Tetragonal CuNi3Zn4 from first principles

CuNi3Zn4 was built from CuZn (P4/mmm; itself made from Cu by substitution) by replacing 75% of the Cu by Ni in an ordered pattern.

PBEsol: plane-wave DFT (VASP), gave the structure
PET-OMat-S: machine-learned potential, relaxed for itself

Computing times, on virtual CPUs of a shared Intel Xeon server
Method | k-points | One run
PBEsol (VASP) | 9×9×9 | 2.9 min on 1 CPU
PET-OMat-S | n/a | under 1 s on 1 CPU
One run is the wall time to compute the 8-atom cell from scratch, at fixed geometry with those k-points, plus any analysis of its bands, orbitals and charges, which differs between methods.

The properties listed below are for a state with no moment on Ni. The density of states is a broadened average over interpolated bands, and can be 20% or more from the value at the Fermi level itself.

The crystal is tetragonal (I4/mmm). Its primitive cell in POSCAR format:
CuNi3Zn4
1.0
2.6346 2.6346 3.3727
-2.6346 2.6346 -3.3727
-2.6346 -2.6346 3.3727
Ni Cu Zn
3 1 4
Direct
0 0 0
0 0.5 0.5
0.5 0 0.5
0.5 0.5 0
0.5 0 0
0.5 0.5 0.5
0 0 0.5
0 0.5 0

Method | Formation energy (eV/atom) | Volume per atom (Å³) | Bulk modulus (GPa) | Density of states within 0.4 eV of E_F (states/eV per atom)
PBEsol | −0.227 | 11.70 | n/a | 0.37
PET-OMat-S | −0.215 | 12.23 | 140 | n/a

It has no band gap in PBEsol, and the states at the Fermi level are mainly Ni d.

At 0 K, PET-OMat-S finds no imaginary vibration in a supercell of 64 atoms.